Relaxed structures: SrY3In2

Films of SrY3In2 with (110) faces were cut to different thicknesses. Each has the bulk's composition, and bare surfaces. Indices refer to the conventional cell of the ordered crystal (Pmc21). On the hexagonal axes of the simpler crystal in which Sr and Y aren't told apart, (110) is of the type {10-10}. The in-plane lattice was held at the bulk's, and all atoms relaxed.

The (110) surface of SrY3In2 (Pmc21), 4.7 Å film, relaxed in PBEsol:
12
Lattice="6.8566 0 0 0 10.8208 0 0 0 16.176" pbc="T T F"
Y 4.955 5.906 6.351
Y 4.955 10.266 6.35
In 1.843 5.558 6.838
In 1.843 10.613 6.838
Sr 0.168 2.675 7.466
Y 0.226 8.086 7.632
Y 3.654 8.086 8.544
Sr 3.597 2.676 8.71
In 5.272 5.558 9.338
In 5.271 10.614 9.338
Y 1.527 5.906 9.825
Y 1.527 10.266 9.825

The (110) surface of SrY3In2 (Pmc21), 9.3 Å film, relaxed in PBEsol:
24
Lattice="6.8566 0 0 0 10.8208 0 0 0 20.8446" pbc="T T F"
Y 5.175 10.256 6.533
Y 5.207 5.867 6.604
In 1.763 10.322 6.622
In 1.76 5.772 6.758
Sr 0.058 2.659 7.711
Sr 3.453 2.695 7.677
Y 0.116 8.083 8.358
Y 3.412 8.061 8.368
Y 1.778 0.028 9.571
In 5.184 5.405 9.627
In 5.192 10.714 9.591
Y 1.742 5.342 9.783
Y 5.17 2.685 11.062
In 1.756 2.622 11.218
Y 5.206 7.999 11.273
In 1.763 8.133 11.253
Y 3.544 10.765 12.486
Y 6.84 10.786 12.477
Sr 3.487 5.367 13.134
Sr 0.025 5.331 13.167
In 5.188 2.255 14.086
Y 1.779 2.159 14.241
In 5.191 8.525 14.222
Y 1.747 8.592 14.311

The (110) surface of SrY3In2 (Pmc21), 14.0 Å film, relaxed in PBEsol:
36
Lattice="6.8566 0 0 0 10.8208 0 0 0 25.5133" pbc="T T F"
Y 5.276 5.885 6.534
In 1.803 5.806 6.639
Y 5.305 10.25 6.617
In 1.777 10.316 6.662
Sr 3.393 2.629 7.214
Sr 0.004 2.663 7.979
Y 3.413 8.059 8.23
Y 0.119 8.025 8.463
Y 1.993 5.282 9.617
In 5.242 5.405 9.578
Y 1.923 10.806 9.649
In 5.255 10.711 9.658
Y 4.874 2.609 11.049
In 1.639 2.59 11.201
In 1.752 8.126 11.293
Y 5.079 8.1 11.259
Sr 6.855 5.298 12.567
Y 6.844 10.816 12.591
Sr 3.427 5.404 12.947
Y 3.416 10.707 12.922
In 5.18 2.577 14.22
Y 1.65 2.602 14.255
In 5.067 8.112 14.312
Y 1.446 8.094 14.464
In 1.814 5.297 15.935
Y 5.421 5.421 15.897
Y 5.351 10.717 15.864
In 1.827 10.812 15.855
Y 3.547 2.677 17.05
Y 6.841 2.643 17.284
Sr 3.432 8.04 17.534
Sr 6.821 8.073 18.299
In 5.205 0.386 18.851
Y 1.876 0.453 18.896
In 5.231 4.896 18.874
Y 1.847 4.817 18.979
